Relaxed structures: YB2

In YB2, every Y atom was replaced by Sc, Lu or Ta. Each began in the structure of YB2, and the atoms and the lattice relaxed within its symmetry.

LuB2 (P6/mmm), relaxed in LDA (GPAW):
{"group": "P6/mmm", "cell": {"a": 3.185, "c": 3.618}, "sites": [["B", "2d", "1/3", "2/3", 0.5], ["Lu", "1a", 0, 0, 0]]}

TaB2 (P6/mmm), relaxed in PBE (CP2K):
{"group": "P6/mmm", "cell": {"a": 3.092, "c": 3.312}, "sites": [["B", "2d", "1/3", "2/3", 0.5], ["Ta", "1a", 0, 0, 0]]}

ScB2 (P6/mmm), held on the lattice of YB2, relaxed in PBEsol (VASP):
{"group": "P6/mmm", "cell": {"a": 3.274, "c": 3.82}, "sites": [["B", "2d", "1/3", "2/3", 0.5], ["Sc", "1a", 0, 0, 0]]}

ScB2 (P6/mmm), held on the lattice of YB2, relaxed in LDA (GPAW):
{"group": "P6/mmm", "cell": {"a": 3.244, "c": 3.793}, "sites": [["B", "2d", "1/3", "2/3", 0.5], ["Sc", "1a", 0, 0, 0]]}
